Crystal record: TlCrMn2O6 (P21/c)

The starting structure is that of Mn2SbFeO6 (P21/c), with Fe replaced by Cr, and Sb replaced by Tl.

Method
VASP relaxed the atoms and the lattice in PBE+U, with PBE PAW potentials (O, Cr_pv, Mn_pv, Tl_d), a 520 eV cutoff, Gaussian smearing of 0.05 eV, U = 3.7 eV on Cr d, U = 3.9 eV on Mn d and 5×4×3 k-points along the computed cell's own vectors. r2SCAN was run once at that geometry, with no U, from the same starting spins. Its potential for Cr has the 3p shell in the core. The spins are collinear and spin–orbit coupling is left out, so no moment has an orbital part. An atom's moment is the part within a sphere round it, so the atoms' moments needn't add up to the cell's. In a test, such moments on V to Ni lay typically 0.2 to 0.4 μB from measured ordered moments. In a test, a search of spin orders like the one below ended with antiparallel spins for three in four known antiferromagnets, and with parallel ones for seven in eight ferromagnets.

Computing times, on virtual CPUs of a shared server
Method | k-points | Work | Runs | Total CPU time
PBE+U (VASP) | 5×4×3 | 1 cell of 20 atoms, relaxed | 5 | 4.9 h
r2SCAN (VASP) | 5×4×3 | 1 cell of 20 atoms, fixed geometry | 1 | 66 min
A total includes any relaxation, mostly from another method's geometry, and further runs for band edges, spin states, other properties or references, whose cells and meshes can differ.

The PBE+U formation energy is against the pure elements, each relaxed by the same method but with no U on Cr or Mn. It includes the fitted corrections of Wang et al. (2021) that the Materials Project uses: −0.687 eV for each O, −1.999 eV for each Cr and −1.668 eV for each Mn. In a test on known compounds, such values lay typically 0.05 eV per atom from measured enthalpies, and over 0.18 in one case of ten. It doesn't show whether the crystal is stable against other compounds.

Structure
The crystal is monoclinic, P21/c (No. 14), with a = 5.553 Å, b = 5.470 Å, c = 9.296 Å, β = 118.5°. These and the sites are of the conventional cell, and the computed one has 20 atoms.

Element | Site | Position | Spin moment in PBE+U (μB) | Spin moment in r2SCAN (μB)
O | 4e | 0.7034, 0.3143, 0.0655 | 0.01 | 0.06
O | 4e | 0.1545, 0.2908, 0.4010 | −0.06 | −0.02
O | 4e | 0.4410, 0.4126, 0.2687 | −0.06 | −0.01
Cr | 2b | 1/2, 0, 0 | 2.96 | 2.88
Mn | 4e | 0.3406, 0.0800, 0.3130 | 3.92 | 3.78
Tl | 2c | 0, 0, 1/2 | 0.04 | 0.05

Results
Property | Method and value
Net spin moment of the 20-atom cell | PBE+U gives 22.00 μB, r2SCAN gives 22.00 μB
Formation energy | PBE+U gives −1.716 eV/atom
Volume | PBE+U gives 12.41 Å³ per atom

In PBE+U the state given has parallel spins, and a gap at the computed k-points. Its spins started with sizes of 4 μB on Cr and 5 μB on Mn. The crystal was first relaxed from a start with parallel spins, and two other patterns of signs were then tried at that geometry. The first state is the one given. The nearest other had antiparallel spins that don't cancel, with a net moment of 10.00 μB for this cell, and lay 5 meV per atom of Cr or Mn above it. So small a difference leaves the true order open. The relaxation kept the symmetry of the atoms and their starting spins. Any distortions of under 0.02 Å were then averaged out.